Relaxed structures: MoGeSi

Films of MoGeSi with (100) faces were cut to different thicknesses. Each has the bulk's composition, and bare surfaces. Indices refer to the conventional cell of the ordered crystal (P4/nmm). The in-plane lattice was held at the bulk's, and all atoms relaxed.

The (100) surface of MoGeSi (P4/nmm), 3.4 Å film, relaxed in r2SCAN:
6
Lattice="3.4212 0 0 0 7.6853 0 0 0 14.7022" pbc="T T F"
Si 1.711 7.669 6.499
Mo 0 5.85 6.604
Ge 0 3.11 6.771
Ge 1.711 4.575 7.931
Mo 1.711 1.836 8.098
Si 0 0.016 8.203

The (100) surface of MoGeSi (P4/nmm), 3.4 Å film, relaxed in PBEsol:
6
Lattice="3.4047 0 0 0 7.6522 0 0 0 14.7022" pbc="T T F"
Si 1.702 7.64 6.49
Mo 0 5.822 6.599
Ge 0 3.093 6.762
Ge 1.702 4.559 7.941
Mo 1.702 1.831 8.103
Si 0 0.012 8.213

The (100) surface of MoGeSi (P4/nmm), 5.1 Å film, relaxed in r2SCAN:
9
Lattice="3.4212 0 0 0 7.6853 0 0 0 16.4045" pbc="T T F"
Si 1.711 7.589 6.454
Mo 0 5.804 6.592
Ge 0 3.146 6.716
Mo 1.711 1.851 8.202
Ge 1.711 4.691 8.202
Si 0 7.643 8.202
Ge 0 3.146 9.689
Mo 0 5.804 9.813
Si 1.711 7.589 9.95

The (100) surface of MoGeSi (P4/nmm), 5.1 Å film, relaxed in PBEsol:
9
Lattice="3.4047 0 0 0 7.6522 0 0 0 16.4045" pbc="T T F"
Si 1.702 7.564 6.451
Mo 0 5.773 6.602
Ge 0 3.131 6.711
Mo 1.702 1.844 8.202
Ge 1.702 4.666 8.202
Si 0 7.616 8.202
Ge 0 3.131 9.693
Mo 0 5.773 9.802
Si 1.702 7.564 9.954

The (100) surface of MoGeSi (P4/nmm), 6.8 Å film, relaxed in r2SCAN:
12
Lattice="3.4212 0 0 0 7.6853 0 0 0 18.1067" pbc="T T F"
Si 1.711 7.613 6.446
Mo 0 5.816 6.614
Ge 0 3.203 6.671
Si 0 0.005 8.158
Mo 1.711 1.881 8.215
Ge 1.711 4.647 8.209
Ge 0 3.038 9.898
Mo 0 5.804 9.892
Si 1.711 7.68 9.948
Ge 1.711 4.483 11.436
Mo 1.711 1.869 11.493
Si 0 0.072 11.661

The (100) surface of MoGeSi (P4/nmm), 6.8 Å film, relaxed in PBEsol:
12
Lattice="3.4047 0 0 0 7.6522 0 0 0 18.1067" pbc="T T F"
Si 1.702 7.582 6.446
Mo 0 5.78 6.628
Ge 0 3.182 6.678
Si 0 0.004 8.163
Mo 1.702 1.872 8.222
Ge 1.702 4.627 8.223
Ge 0 3.025 9.883
Mo 0 5.781 9.884
Si 1.702 7.648 9.943
Ge 1.702 4.47 11.429
Mo 1.702 1.872 11.478
Si 0 0.07 11.661

The (100) surface of MoGeSi (P4/nmm), 8.5 Å film, relaxed in r2SCAN:
15
Lattice="3.4212 0 0 0 7.6853 0 0 0 19.809" pbc="T T F"
Si 1.711 7.59 6.436
Mo 0 5.794 6.596
Ge 0 3.176 6.685
Si 0 7.671 8.143
Mo 1.711 1.87 8.227
Ge 1.711 4.647 8.187
Ge 0 3.058 9.904
Mo 0 5.787 9.904
Si 1.711 7.664 9.904
Mo 1.711 1.87 11.582
Ge 1.711 4.647 11.622
Si 0 7.671 11.666
Ge 0 3.176 13.124
Mo 0 5.794 13.213
Si 1.711 7.59 13.373

The (100) surface of MoGeSi (P4/nmm), 8.5 Å film, relaxed in PBEsol:
15
Lattice="3.4047 0 0 0 7.6522 0 0 0 19.809" pbc="T T F"
Si 1.702 7.564 6.437
Mo 0 5.761 6.615
Ge 0 3.159 6.694
Mo 1.702 1.864 8.24
Ge 1.702 4.628 8.206
Si 0 7.641 8.151
Ge 0 3.044 9.904
Mo 0 5.762 9.904
Si 1.702 7.632 9.904
Mo 1.702 1.864 11.569
Ge 1.702 4.628 11.603
Si 0 7.641 11.658
Ge 0 3.159 13.115
Mo 0 5.761 13.194
Si 1.702 7.564 13.372
